Relaxed structures: HfZrO4

A uniaxial stress strained HfZrO4 along [001]. Positive strain is tensile. Indices refer to the conventional cell of the ordered crystal (Cmmm). On the tetragonal axes of the simpler crystal in which Zr and Hf aren't told apart, [001] is of the type <001>. The atoms and the rest of the lattice relaxed, so that the only stress is the imposed one.

HfZrO4 (Cmmm), +1% uniaxial strain along [001], relaxed in PBE (VASP):
{"group": "Cmmm", "cell": {"a": 6.873, "b": 6.889, "c": 3.277}, "sites": [["Hf", "2a", 0, 0, 0], ["O", "4g", 0.1955, 0.5, 0], ["O", "4j", 0, 0.1925, 0.5], ["Zr", "2c", 0, 0.5, 0.5]]}

HfZrO4 (Cmmm), +2% uniaxial strain along [001], relaxed in PBE (VASP):
{"group": "Cmmm", "cell": {"a": 6.851, "b": 6.867, "c": 3.31}, "sites": [["Hf", "2a", 0, 0, 0], ["O", "4g", 0.195, 0.5, 0], ["O", "4j", 0, 0.1921, 0.5], ["Zr", "2c", 0, 0.5, 0.5]]}

HfZrO4 (Cmmm), +3% uniaxial strain along [001], relaxed in PBE (VASP):
{"group": "Cmmm", "cell": {"a": 6.828, "b": 6.845, "c": 3.342}, "sites": [["Hf", "2a", 0, 0, 0], ["O", "4g", 0.1946, 0.5, 0], ["O", "4j", 0, 0.1917, 0.5], ["Zr", "2c", 0, 0.5, 0.5]]}

HfZrO4 (Cmmm), +3% uniaxial strain along [001], other dimensions held, relaxed in PBE (VASP):
{"group": "Cmmm", "cell": {"a": 6.896, "b": 6.911, "c": 3.342}, "sites": [["Hf", "2a", 0, 0, 0], ["O", "4g", 0.1946, 0.5, 0], ["O", "4j", 0, 0.1916, 0.5], ["Zr", "2c", 0, 0.5, 0.5]]}
